Computed properties of Zr3Ta2Se7Te3 (P3m1)

This crystal was built from Hf3Ta2Se7Te3 (P3m1; itself made from HfSe2 by substitution) by replacing Hf by Zr.

Method
r2SCAN+D3(BJ): meta-GGA DFT (VASP), gave the structure
rev-vdW-DF2: plane-wave DFT (VASP), relaxed for itself

Computing times, on virtual CPUs of a shared Intel Xeon server
Method | k-points | One run
r2SCAN+D3(BJ) (VASP) | 9×9×1 | not given
r2SCAN+D3(BJ) (GPAW) | 9×9×1 | 26 min on 8 CPUs
rev-vdW-DF2 (VASP) | 9×9×1 | not given
MN12-L (VASP) | 9×9×1 | not given
One run is the wall time to compute the 15-atom cell from scratch, at fixed geometry with those k-points, plus any analysis of its bands, orbitals and charges, which differs between methods.

The density of states is a broadened average over interpolated bands, and can be 20% or more from the value at the Fermi level itself.

Structure
The crystal is trigonal (P3m1). Its primitive cell in POSCAR format:
Zr3Ta2Se7Te3
1.0
3.7127 0 0
-1.8563 3.2153 0
0 0 32.0269
Se Te Zr Ta
7 3 3 2
Direct
0.6667 0.3333 0.1511
0.3333 0.6667 0.0577
0.3333 0.6667 0.2469
0.6667 0.3333 0.5477
0.3333 0.6667 0.4543
0.3333 0.6667 0.6435
0.3333 0.6667 0.8511
0.6667 0.3333 0.3454
0.6667 0.3333 0.742
0.6667 0.3333 0.9487
0 0 0.0091
0 0 0.4057
0 0 0.8024
0 0 0.199
0 0 0.5956

Properties
Method | Formation energy (eV/atom) | Volume per atom (Å³) | Density of states within 0.4 eV of E_F (states/eV per atom)
r2SCAN+D3(BJ) | −1.092 | 25.49 | 0.40
rev-vdW-DF2 | −0.947 | 24.94 | 0.46

It has no band gap in r2SCAN+D3(BJ), and the states at the Fermi level are mainly Ta d and Zr d.